Relaxed structures: Ag2Te3

Shear strain was applied to Ag2Te3 between [001] and [100]. The strain is the decrease of the right angle between them, in hundredths of a radian. Only the atoms relaxed in the strained cells.

Ag2Te3 (Fdd2), relaxed in r2SCAN (VASP):
{"group": "Fdd2", "cell": {"a": 14.07, "b": 18.885, "c": 4.677}, "sites": [["Ag", "16b", 0.0491, 0.2821, 0.554], ["Te", "8a", 0, 0, 0.617], ["Te", "16b", 0.1214, 0.4248, 0.4876]]}

Ag2Te3 (Fdd2), +1.8% shear strain between [001] and [100], relaxed in r2SCAN (VASP):
{"group": "Cc", "cell": {"a": 4.677, "b": 18.887, "c": 7.373, "beta": 107.46}, "sites": [["Ag", "4a", 0.1314, 0.3433, 0.4023], ["Ag", "4a", 0.2283, 0.0927, 0.0993], ["Te", "4a", 0.2325, 0.05, 0.7418], ["Te", "4a", 0.2423, 0.3756, 0.0007], ["Te", "4a", 0.4907, 0.2995, 0.7559]]}

Ag2Te3 (Fdd2), +1.8% shear strain between [001] and [100], relaxed in PBEsol (VASP):
{"group": "Cc", "cell": {"a": 4.435, "b": 18.87, "c": 7.189, "beta": 106.93}, "sites": [["Ag", "4a", 0.0965, 0.3443, 0.6033], ["Ag", "4a", 0.4939, 0.4077, 0.3919], ["Te", "4a", 0.0226, 0.0488, 0.2607], ["Te", "4a", 0.056, 0.3749, 0.0022], ["Te", "4a", 0.2558, 0.2028, 0.7419]]}

Ag2Te3 (Fdd2), +3.6% shear strain between [001] and [100], relaxed in r2SCAN (VASP):
{"group": "Cc", "cell": {"a": 4.678, "b": 18.887, "c": 7.333, "beta": 106.52}, "sites": [["Ag", "4a", 0.1329, 0.3436, 0.4027], ["Ag", "4a", 0.2288, 0.0924, 0.1006], ["Te", "4a", 0.2309, 0.0501, 0.741], ["Te", "4a", 0.2426, 0.3764, 0.0012], ["Te", "4a", 0.49, 0.2992, 0.7545]]}

Ag2Te3 (Fdd2), +3.6% shear strain between [001] and [100], relaxed in PBEsol (VASP):
{"group": "Cc", "cell": {"a": 4.435, "b": 18.87, "c": 7.152, "beta": 105.99}, "sites": [["Ag", "4a", 0.1568, 0.3455, 0.3989], ["Ag", "4a", 0.2564, 0.0912, 0.1111], ["Te", "4a", 0.1924, 0.3746, 0.9954], ["Te", "4a", 0.2226, 0.0497, 0.7383], ["Te", "4a", 0.497, 0.2964, 0.7563]]}

Ag2Te3 (Fdd2), +5.4% shear strain between [001] and [100], relaxed in r2SCAN (VASP):
{"group": "Cc", "cell": {"a": 4.679, "b": 18.887, "c": 7.295, "beta": 105.58}, "sites": [["Ag", "4a", 0.1339, 0.3439, 0.4029], ["Ag", "4a", 0.2294, 0.0922, 0.1021], ["Te", "4a", 0.2294, 0.0502, 0.7405], ["Te", "4a", 0.2438, 0.377, 0.0018], ["Te", "4a", 0.4887, 0.2987, 0.7527]]}

Ag2Te3 (Fdd2), +5.4% shear strain between [001] and [100], relaxed in PBEsol (VASP):
{"group": "Cc", "cell": {"a": 4.436, "b": 18.87, "c": 7.115, "beta": 105.04}, "sites": [["Ag", "4a", 0.1603, 0.3467, 0.4008], ["Ag", "4a", 0.2571, 0.0902, 0.1143], ["Te", "4a", 0.1905, 0.3744, 0.9929], ["Te", "4a", 0.2178, 0.0506, 0.7377], ["Te", "4a", 0.4995, 0.2956, 0.7543]]}
